Crystal record: Ni3CdGe4Se8 (Pm)

Ni3CdGe4Se8 was modelled from Mg3CdZn4O8 (Pm; itself made from MgZnO2 by substitution) by replacing Zn by Ge, then replacing Mg by Ni, then replacing O by Se.

Method
Structure relaxed by PBE in a DFT program.

Computing times, on virtual CPUs of a shared Intel Xeon (Granite Rapids) server
Method | k-points | One run
PBE | 3×8×3 | 95 s on 4 CPUs
r2SCAN | 3×8×3 | 6.8 min on 2 CPUs
HSE06 | 2×4×2 | 12 min on 8 CPUs
One run is the wall time to compute the 16-atom cell from scratch, at fixed geometry with those k-points, plus any analysis of its bands, orbitals and charges, which differs between methods.

An atom moved by 1.3 Å as the cell relaxed, so its bonds may not be those that it was built with. The density of states is a broadened average over interpolated bands, and can be 20% or more from the value at the Fermi level itself. The properties listed below are for a state with no moment on Ni.

Structure
The crystal is monoclinic (Pm). Its primitive cell in POSCAR format:
Ni3CdGe4Se8
1.0
9.4281 0 0.2101
0 -3.8639 0
-1.0415 0 -10.3611
Se Ni Ge Cd
8 3 4 1
Direct
0.4466 0.5 0.653
0.9028 0.5 0.7523
0.78 0 0.5228
0.1297 0 0.4649
0.8892 0.5 0.2097
0.2701 0.5 0.1751
0.2107 0 0.8153
0.6236 0 0.8967
0.6713 0.5 0.7903
0.005 0 0.6575
0.1231 0.5 0.3375
0.1157 0.5 0.9403
0.4015 0 0.4984
0.7028 0.5 0.3734
0.7157 0 0.1253
0.4679 0 0.2434

Properties
Method | Formation energy (eV/atom) | Volume per atom (Å³) | Density of states within 0.4 eV of E_F (states/eV per atom)
PBE | −0.146 | 23.54 | 0.56

It has no band gap in PBE, and the states at the Fermi level are mainly Ni d and Se p.